Relaxed structures: MgIr2Sn2

In MgIr2Sn2, every Mg atom was replaced by Al, Zn or Ag. Each began in the structure of MgIr2Sn2, and the atoms and the lattice relaxed within its symmetry.

MgIr2Sn2 (P-3m1), relaxed in SOGGA11 (VASP):
{"group": "P-3m1", "cell": {"a": 4.511, "c": 5.451}, "sites": [["Ir", "2d", "1/3", "2/3", 0.173], ["Mg", "1a", 0, 0, 0], ["Sn", "2d", "1/3", "2/3", 0.6664]]}

MgIr2Sn2 (P-3m1), relaxed in vdW-DF-cx (VASP):
{"group": "P-3m1", "cell": {"a": 4.465, "c": 5.433}, "sites": [["Ir", "2d", "1/3", "2/3", 0.1731], ["Mg", "1a", 0, 0, 0], ["Sn", "2d", "1/3", "2/3", 0.6653]]}

MgIr2Sn2 (P-3m1), relaxed in r2SCAN+SOC (our DFT code):
{"group": "P-3m1", "cell": {"a": 4.473, "c": 5.425}, "sites": [["Ir", "2d", "1/3", "2/3", 0.1724], ["Mg", "1a", 0, 0, 0], ["Sn", "2d", "1/3", "2/3", 0.6655]]}

MgIr2Sn2 (P-3m1), relaxed in vdW-DF2 (SIESTA):
{"group": "P-3m1", "cell": {"a": 4.671, "c": 5.67}, "sites": [["Ir", "2d", "1/3", "2/3", 0.1715], ["Mg", "1a", 0, 0, 0], ["Sn", "2d", "1/3", "2/3", 0.6675]]}

AlIr2Sn2 (P-3m1), relaxed in PBEsol (our DFT code):
{"group": "P-3m1", "cell": {"a": 4.342, "c": 5.514}, "sites": [["Al", "1a", 0, 0, 0], ["Ir", "2d", "1/3", "2/3", 0.1555], ["Sn", "2d", "1/3", "2/3", 0.6561]]}

AlIr2Sn2 (P-3m1), relaxed in vdW-DF-cx (VASP):
{"group": "P-3m1", "cell": {"a": 4.348, "c": 5.537}, "sites": [["Al", "1a", 0, 0, 0], ["Ir", "2d", "1/3", "2/3", 0.1565], ["Sn", "2d", "1/3", "2/3", 0.6564]]}

AlIr2Sn2 (P-3m1), relaxed in r2SCAN+SOC (our DFT code):
{"group": "P-3m1", "cell": {"a": 4.349, "c": 5.528}, "sites": [["Al", "1a", 0, 0, 0], ["Ir", "2d", "1/3", "2/3", 0.1574], ["Sn", "2d", "1/3", "2/3", 0.6569]]}

AlIr2Sn2 (P-3m1), relaxed in HSE06 (our DFT code):
{"group": "P-3m1", "cell": {"a": 4.336, "c": 5.505}, "sites": [["Al", "1a", 0, 0, 0], ["Ir", "2d", "1/3", "2/3", 0.1564], ["Sn", "2d", "1/3", "2/3", 0.6556]]}

AlIr2Sn2 (P-3m1), relaxed in vdW-DF2 (SIESTA) (doubtful: it relaxed to a cell whose proportions differ from the given one's by over 8%):
{"group": "P-3m1", "cell": {"a": 4.428, "c": 6.236}, "sites": [["Al", "1a", 0, 0, 0], ["Ir", "2d", "1/3", "2/3", 0.1484], ["Sn", "2d", "1/3", "2/3", 0.6632]]}

ZnIr2Sn2 (P-3m1), relaxed in vdW-DF-cx (VASP):
{"group": "P-3m1", "cell": {"a": 4.352, "c": 5.5}, "sites": [["Ir", "2d", "1/3", "2/3", 0.1657], ["Sn", "2d", "1/3", "2/3", 0.661], ["Zn", "1a", 0, 0, 0]]}

ZnIr2Sn2 (P-3m1), relaxed in r2SCAN+SOC (our DFT code):
{"group": "P-3m1", "cell": {"a": 4.362, "c": 5.488}, "sites": [["Ir", "2d", "1/3", "2/3", 0.1662], ["Sn", "2d", "1/3", "2/3", 0.6614], ["Zn", "1a", 0, 0, 0]]}

ZnIr2Sn2 (P-3m1), relaxed in HSE06 (our DFT code):
{"group": "P-3m1", "cell": {"a": 4.372, "c": 5.438}, "sites": [["Ir", "2d", "1/3", "2/3", 0.1668], ["Sn", "2d", "1/3", "2/3", 0.6615], ["Zn", "1a", 0, 0, 0]]}

ZnIr2Sn2 (P-3m1), relaxed in vdW-DF2 (SIESTA):
{"group": "P-3m1", "cell": {"a": 4.55, "c": 5.814}, "sites": [["Ir", "2d", "1/3", "2/3", 0.1648], ["Sn", "2d", "1/3", "2/3", 0.6637], ["Zn", "1a", 0, 0, 0]]}

AgIr2Sn2 (P-3m1), relaxed in PBEsol (our DFT code):
{"group": "P-3m1", "cell": {"a": 4.451, "c": 5.447}, "sites": [["Ag", "1a", 0, 0, 0], ["Ir", "2d", "1/3", "2/3", 0.1809], ["Sn", "2d", "1/3", "2/3", 0.67]]}

AgIr2Sn2 (P-3m1), relaxed in SOGGA11 (VASP):
{"group": "P-3m1", "cell": {"a": 4.504, "c": 5.509}, "sites": [["Ag", "1a", 0, 0, 0], ["Ir", "2d", "1/3", "2/3", 0.1839], ["Sn", "2d", "1/3", "2/3", 0.6711]]}

AgIr2Sn2 (P-3m1), relaxed in vdW-DF-cx (VASP):
{"group": "P-3m1", "cell": {"a": 4.458, "c": 5.466}, "sites": [["Ag", "1a", 0, 0, 0], ["Ir", "2d", "1/3", "2/3", 0.1826], ["Sn", "2d", "1/3", "2/3", 0.6707]]}

AgIr2Sn2 (P-3m1), relaxed in r2SCAN+SOC (our DFT code):
{"group": "P-3m1", "cell": {"a": 4.477, "c": 5.474}, "sites": [["Ag", "1a", 0, 0, 0], ["Ir", "2d", "1/3", "2/3", 0.1832], ["Sn", "2d", "1/3", "2/3", 0.6708]]}

AgIr2Sn2 (P-3m1), relaxed in HSE06 (our DFT code):
{"group": "P-3m1", "cell": {"a": 4.469, "c": 5.455}, "sites": [["Ag", "1a", 0, 0, 0], ["Ir", "2d", "1/3", "2/3", 0.1848], ["Sn", "2d", "1/3", "2/3", 0.6711]]}

AgIr2Sn2 (P-3m1), relaxed in vdW-DF2 (SIESTA):
{"group": "P-3m1", "cell": {"a": 4.681, "c": 5.77}, "sites": [["Ag", "1a", 0, 0, 0], ["Ir", "2d", "1/3", "2/3", 0.1946], ["Sn", "2d", "1/3", "2/3", 0.6775]]}

ZnIr2Sn2 (P-3m1), held on the lattice of MgIr2Sn2, relaxed in r2SCAN (our DFT code):
{"group": "P-3m1", "cell": {"a": 4.472, "c": 5.429}, "sites": [["Ir", "2d", "1/3", "2/3", 0.167], ["Sn", "2d", "1/3", "2/3", 0.664], ["Zn", "1a", 0, 0, 0]]}

ZnIr2Sn2 (P-3m1), held on the lattice of MgIr2Sn2, relaxed in PBEsol (our DFT code):
{"group": "P-3m1", "cell": {"a": 4.461, "c": 5.408}, "sites": [["Ir", "2d", "1/3", "2/3", 0.1634], ["Sn", "2d", "1/3", "2/3", 0.6624], ["Zn", "1a", 0, 0, 0]]}

ZnIr2Sn2 (P-3m1), held on the lattice of MgIr2Sn2, relaxed in vdW-DF-cx (VASP):
{"group": "P-3m1", "cell": {"a": 4.465, "c": 5.433}, "sites": [["Ir", "2d", "1/3", "2/3", 0.1653], ["Sn", "2d", "1/3", "2/3", 0.663], ["Zn", "1a", 0, 0, 0]]}

ZnIr2Sn2 (P-3m1), held on the lattice of MgIr2Sn2, relaxed in r2SCAN+SOC (our DFT code):
{"group": "P-3m1", "cell": {"a": 4.473, "c": 5.425}, "sites": [["Ir", "2d", "1/3", "2/3", 0.166], ["Sn", "2d", "1/3", "2/3", 0.6635], ["Zn", "1a", 0, 0, 0]]}

ZnIr2Sn2 (P-3m1), held on the lattice of MgIr2Sn2, relaxed in HSE06 (our DFT code):
{"group": "P-3m1", "cell": {"a": 4.464, "c": 5.398}, "sites": [["Ir", "2d", "1/3", "2/3", 0.1674], ["Sn", "2d", "1/3", "2/3", 0.6634], ["Zn", "1a", 0, 0, 0]]}

ZnIr2Sn2 (P-3m1), held on the lattice of MgIr2Sn2, relaxed in vdW-DF2 (SIESTA):
{"group": "P-3m1", "cell": {"a": 4.671, "c": 5.673}, "sites": [["Ir", "2d", "1/3", "2/3", 0.1625], ["Sn", "2d", "1/3", "2/3", 0.6639], ["Zn", "1a", 0, 0, 0]]}
